Monoclinic NdLu2CrSe6 from first principles

The starting structure is that of LaLu3S6 (P21/m), with La replaced by Nd, the Lu on one of its sites replaced by Cr, and S replaced by Se.

Method
VASP relaxed the atoms and the lattice in PBE, with PBE PAW potentials (Cr_pv, Se, Nd_3, Lu_3), a 520 eV cutoff, Gaussian smearing of 0.05 eV and 2×6×2 k-points along the computed cell's own vectors. The spins are collinear and spin–orbit coupling is left out, so no moment has an orbital part. An atom's moment is the part within a sphere round it, so the atoms' moments needn't add up to the cell's. In a test, such moments on V to Ni lay typically 0.2 to 0.4 μB from measured ordered moments. In a test, a search of spin orders like the one below ended with antiparallel spins for three in four known antiferromagnets, and with parallel ones for seven in eight ferromagnets.

Computing times, on virtual CPUs of a shared Intel Xeon server
Method | k-points | Work | Runs | Total CPU time
PBE (VASP) | 2×6×2 | 1 cell of 20 atoms, relaxed | 3 | 2.3 h
A total includes any relaxation, mostly from another method's geometry, and further runs for band edges, spin states, other properties or references, whose cells and meshes can differ.

The 4f electrons of Nd are frozen in the core, as in Nd³⁺, so no computed moment includes theirs. By Hund's rules the free ion has 3.27 μB, from spin and orbit together, and a crystal's field can lower that. The PBE formation energy is against the pure elements, each relaxed by the same method. It includes the fitted corrections of Wang et al. (2021) that the Materials Project uses: −0.472 eV for each Se. In a test on known compounds, such values lay typically 0.05 eV per atom from measured enthalpies, and over 0.18 in one case of ten. It doesn't show whether the crystal is stable against other compounds.

Results
Property | Method and value
Net spin moment of the 20-atom cell, without the 4f electrons of Nd | PBE gives 6.00 μB
Formation energy | PBE gives −1.788 eV/atom
Volume | PBE gives 24.25 Å³ per atom

In PBE the state given has parallel spins, and a gap at the computed k-points. Its spins started with sizes of 4 μB on Cr. The crystal was first relaxed from a start with parallel spins, and one other pattern of signs was then tried at that geometry. The first state is the one given. The other had antiparallel spins that cancel, and lay 26 meV per atom of Cr above it. An order that wasn't tried may lie lower. The relaxation kept the symmetry of the atoms and their starting spins. Any distortions of under 0.02 Å were then averaged out.

Structure
The crystal is monoclinic (P21/m). Its 20-atom cell in extended XYZ format, in Å:
20
Lattice="11.1722 0 0.0183 0 3.9938 0 -3.7052 0 10.8655" pbc="T T T"
Cr 5.115 2.995 6.289
Cr 2.352 0.998 4.595
Se 10.542 2.995 1.271
Se -3.075 0.998 9.613
Se 2.46 2.995 2.984
Se 5.007 0.998 7.899
Se 7.737 2.995 6.058
Se -0.27 0.998 4.825
Se 2.603 2.995 6.299
Se 4.864 0.998 4.585
Se -0.244 2.995 8.376
Se 7.711 0.998 2.508
Se 3.368 2.995 10.424
Se 4.099 0.998 0.459
Nd 5.431 2.995 2.262
Nd 2.036 0.998 8.622
Lu 2.001 2.995 0.114
Lu 5.466 0.998 10.769
Lu 9.326 2.995 3.714
Lu -1.859 0.998 7.17

Spin moments in μB, without the 4f electrons of Nd, in the same order of atoms:
PBE: 3.01 3.01 0.00 0.00 −0.08 −0.08 −0.01 −0.01 −0.10 −0.10 0.00 0.00 −0.01 −0.01 0.00 0.00 0.00 0.00 0.01 0.01